Relaxed structures: H6InGaN2F6

Biaxial strain was applied to H6InGaN2F6 in the (001) plane. Positive strain is tensile. Indices refer to the conventional cell of the ordered crystal (Cm). The atoms and the rest of the lattice relaxed, so that the only stress is the imposed one.

H6InGaN2F6 (Cm), -2% biaxial strain in the (001) plane, relaxed in r2SCAN (VASP):
{"group": "Cm", "cell": {"a": 9.536, "b": 5.579, "c": 5.797, "beta": 90.65}, "sites": [["F", "2a", 0.0599, 0, 0.2747], ["F", "2a", 0.0718, 0.5, 0.7296], ["F", "4b", 0.3576, 0.26, 0.4884], ["F", "4b", 0.3802, 0.2587, 0.0151], ["Ga", "2a", 0.3645, 0.5, 0.2522], ["H", "2a", 0.1069, 0, 0.9558], ["H", "2a", 0.1314, 0.5, 0.0414], ["H", "4b", 0.0935, 0.1499, 0.7102], ["H", "4b", 0.1145, 0.3506, 0.2848], ["In", "2a", 0.358, 0, 0.7507], ["N", "2a", 0.1347, 0, 0.7855], ["N", "2a", 0.1581, 0.5, 0.2133]]}

H6InGaN2F6 (Cm), -2% biaxial strain in the (001) plane, relaxed in PBEsol (VASP):
{"group": "Cm", "cell": {"a": 9.548, "b": 5.575, "c": 5.821, "beta": 90.76}, "sites": [["F", "2a", 0.0599, 0, 0.2699], ["F", "2a", 0.0705, 0.5, 0.7347], ["F", "4b", 0.3588, 0.2599, 0.488], ["F", "4b", 0.3806, 0.2584, 0.0137], ["Ga", "2a", 0.364, 0.5, 0.2506], ["H", "2a", 0.108, 0, 0.9624], ["H", "2a", 0.1319, 0.5, 0.0362], ["H", "4b", 0.0924, 0.1525, 0.7155], ["H", "4b", 0.1147, 0.3484, 0.2809], ["In", "2a", 0.3561, 0, 0.7502], ["N", "2a", 0.1345, 0, 0.7897], ["N", "2a", 0.1589, 0.5, 0.2099]]}

H6InGaN2F6 (Cm), -1% biaxial strain in the (001) plane, relaxed in r2SCAN (VASP):
{"group": "Cm", "cell": {"a": 9.633, "b": 5.636, "c": 5.747, "beta": 90.73}, "sites": [["F", "2a", 0.0577, 0, 0.275], ["F", "2a", 0.0691, 0.5, 0.7303], ["F", "4b", 0.3569, 0.2609, 0.4889], ["F", "4b", 0.3792, 0.2598, 0.0138], ["Ga", "2a", 0.3643, 0.5, 0.2516], ["H", "2a", 0.1079, 0, 0.9577], ["H", "2a", 0.1321, 0.5, 0.0397], ["H", "4b", 0.0944, 0.1481, 0.7099], ["H", "4b", 0.1161, 0.3525, 0.2856], ["In", "2a", 0.3574, 0, 0.7505], ["N", "2a", 0.1357, 0, 0.7859], ["N", "2a", 0.1593, 0.5, 0.213]]}

H6InGaN2F6 (Cm), -1% biaxial strain in the (001) plane, relaxed in PBEsol (VASP):
{"group": "Cm", "cell": {"a": 9.645, "b": 5.632, "c": 5.772, "beta": 90.75}, "sites": [["F", "2a", 0.0575, 0, 0.2713], ["F", "2a", 0.0681, 0.5, 0.7339], ["F", "4b", 0.3567, 0.2606, 0.4882], ["F", "4b", 0.3801, 0.2592, 0.0129], ["Ga", "2a", 0.3636, 0.5, 0.2502], ["H", "2a", 0.1094, 0, 0.965], ["H", "2a", 0.1329, 0.5, 0.0338], ["H", "4b", 0.0938, 0.1505, 0.7159], ["H", "4b", 0.1162, 0.3504, 0.2811], ["In", "2a", 0.3559, 0, 0.7501], ["N", "2a", 0.136, 0, 0.7908], ["N", "2a", 0.16, 0.5, 0.2088]]}

H6InGaN2F6 (Cm), +1% biaxial strain in the (001) plane, relaxed in r2SCAN (VASP):
{"group": "Cm", "cell": {"a": 9.828, "b": 5.75, "c": 5.652, "beta": 90.58}, "sites": [["F", "2a", 0.0528, 0, 0.2782], ["F", "2a", 0.0641, 0.5, 0.7261], ["F", "4b", 0.3525, 0.2624, 0.4895], ["F", "4b", 0.3785, 0.2615, 0.0117], ["Ga", "2a", 0.3635, 0.5, 0.251], ["H", "2a", 0.1107, 0, 0.964], ["H", "2a", 0.134, 0.5, 0.0344], ["H", "4b", 0.0972, 0.1445, 0.7119], ["H", "4b", 0.119, 0.3561, 0.2853], ["In", "2a", 0.3569, 0, 0.75], ["N", "2a", 0.1385, 0, 0.7893], ["N", "2a", 0.1616, 0.5, 0.2102]]}

H6InGaN2F6 (Cm), +1% biaxial strain in the (001) plane, relaxed in PBEsol (VASP):
{"group": "Cm", "cell": {"a": 9.84, "b": 5.745, "c": 5.675, "beta": 90.54}, "sites": [["F", "2a", 0.0523, 0, 0.2738], ["F", "2a", 0.0636, 0.5, 0.7305], ["F", "4b", 0.3524, 0.262, 0.4891], ["F", "4b", 0.3791, 0.261, 0.0109], ["Ga", "2a", 0.3625, 0.5, 0.2497], ["H", "2a", 0.1116, 0, 0.9701], ["H", "2a", 0.1345, 0.5, 0.0293], ["H", "4b", 0.0972, 0.1467, 0.7166], ["H", "4b", 0.119, 0.3542, 0.2817], ["In", "2a", 0.3559, 0, 0.75], ["N", "2a", 0.139, 0, 0.7932], ["N", "2a", 0.1621, 0.5, 0.2068]]}

H6InGaN2F6 (Cm), +2% biaxial strain in the (001) plane, relaxed in r2SCAN (VASP):
{"group": "Cm", "cell": {"a": 9.925, "b": 5.807, "c": 5.603, "beta": 90.45}, "sites": [["F", "2a", 0.0497, 0, 0.2805], ["F", "2a", 0.0621, 0.5, 0.7237], ["F", "4b", 0.3499, 0.2628, 0.49], ["F", "4b", 0.3784, 0.2624, 0.0108], ["Ga", "2a", 0.3624, 0.5, 0.251], ["H", "2a", 0.1121, 0, 0.9676], ["H", "2a", 0.1351, 0.5, 0.031], ["H", "4b", 0.0994, 0.1427, 0.7131], ["H", "4b", 0.1201, 0.3578, 0.2845], ["In", "2a", 0.3571, 0, 0.7501], ["N", "2a", 0.1404, 0, 0.7914], ["N", "2a", 0.1624, 0.5, 0.2082]]}

H6InGaN2F6 (Cm), +2% biaxial strain in the (001) plane, relaxed in PBEsol (VASP):
{"group": "Cm", "cell": {"a": 9.938, "b": 5.802, "c": 5.627, "beta": 90.47}, "sites": [["F", "2a", 0.0497, 0, 0.2752], ["F", "2a", 0.0614, 0.5, 0.7292], ["F", "4b", 0.3504, 0.2625, 0.4894], ["F", "4b", 0.3784, 0.2619, 0.0098], ["Ga", "2a", 0.362, 0.5, 0.2495], ["H", "2a", 0.1127, 0, 0.9724], ["H", "2a", 0.1352, 0.5, 0.0273], ["H", "4b", 0.0989, 0.1449, 0.7166], ["H", "4b", 0.1205, 0.356, 0.2824], ["In", "2a", 0.3558, 0, 0.75], ["N", "2a", 0.1405, 0, 0.7941], ["N", "2a", 0.1632, 0.5, 0.2061]]}

H6InGaN2F6 (Cm), +2% biaxial strain in the (001) plane, other dimensions held, relaxed in r2SCAN (VASP):
{"group": "Cm", "cell": {"a": 9.925, "b": 5.807, "c": 5.7, "beta": 90.65}, "sites": [["F", "2a", 0.0495, 0, 0.2744], ["F", "2a", 0.0624, 0.5, 0.7297], ["F", "4b", 0.3525, 0.2628, 0.4897], ["F", "4b", 0.3749, 0.2616, 0.0116], ["Ga", "2a", 0.3626, 0.5, 0.2507], ["H", "2a", 0.1128, 0, 0.9607], ["H", "2a", 0.135, 0.5, 0.0377], ["H", "4b", 0.0994, 0.143, 0.711], ["H", "4b", 0.1203, 0.3575, 0.2865], ["In", "2a", 0.3575, 0, 0.7496], ["N", "2a", 0.1405, 0, 0.7876], ["N", "2a", 0.1625, 0.5, 0.212]]}

H6InGaN2F6 (Cm), +2% biaxial strain in the (001) plane, other dimensions held, relaxed in PBEsol (VASP):
{"group": "Cm", "cell": {"a": 9.938, "b": 5.802, "c": 5.724, "beta": 90.62}, "sites": [["F", "2a", 0.0491, 0, 0.2704], ["F", "2a", 0.0618, 0.5, 0.7327], ["F", "4b", 0.3515, 0.2626, 0.4896], ["F", "4b", 0.3756, 0.2608, 0.0109], ["Ga", "2a", 0.3619, 0.5, 0.2496], ["H", "2a", 0.1138, 0, 0.9675], ["H", "2a", 0.1357, 0.5, 0.0318], ["H", "4b", 0.0993, 0.1452, 0.7164], ["H", "4b", 0.1205, 0.3557, 0.2822], ["In", "2a", 0.3564, 0, 0.7497], ["N", "2a", 0.141, 0, 0.7922], ["N", "2a", 0.1632, 0.5, 0.2079]]}
